Relaxed structures: MoGe2

In MoGe2, every Mo atom was replaced by V, Nb or Ta. Each began in the structure of MoGe2, and the atoms and the lattice relaxed within its symmetry.

VGe2 (Pnma), relaxed in PBE (GPAW):
{"group": "Pnma", "cell": {"a": 6.336, "b": 3.434, "c": 8.587}, "sites": [["Ge", "4c", 0.0635, 0.75, 0.6403], ["Ge", "4c", 0.1366, 0.75, 0.0447], ["V", "4c", 0.2493, 0.25, 0.8292]]}

TaGe2 (Pnma), relaxed in PBE (GPAW):
{"group": "Pnma", "cell": {"a": 6.547, "b": 3.501, "c": 9.006}, "sites": [["Ge", "4c", 0.0757, 0.75, 0.6311], ["Ge", "4c", 0.1309, 0.75, 0.0436], ["Ta", "4c", 0.2459, 0.75, 0.3282]]}

TaGe2 (Pnma), held on the lattice of MoGe2, relaxed in PBE (GPAW):
{"group": "Pnma", "cell": {"a": 6.398, "b": 3.475, "c": 8.635}, "sites": [["Ge", "4c", 0.0751, 0.75, 0.6308], ["Ge", "4c", 0.1298, 0.75, 0.0416], ["Ta", "4c", 0.244, 0.75, 0.328]]}
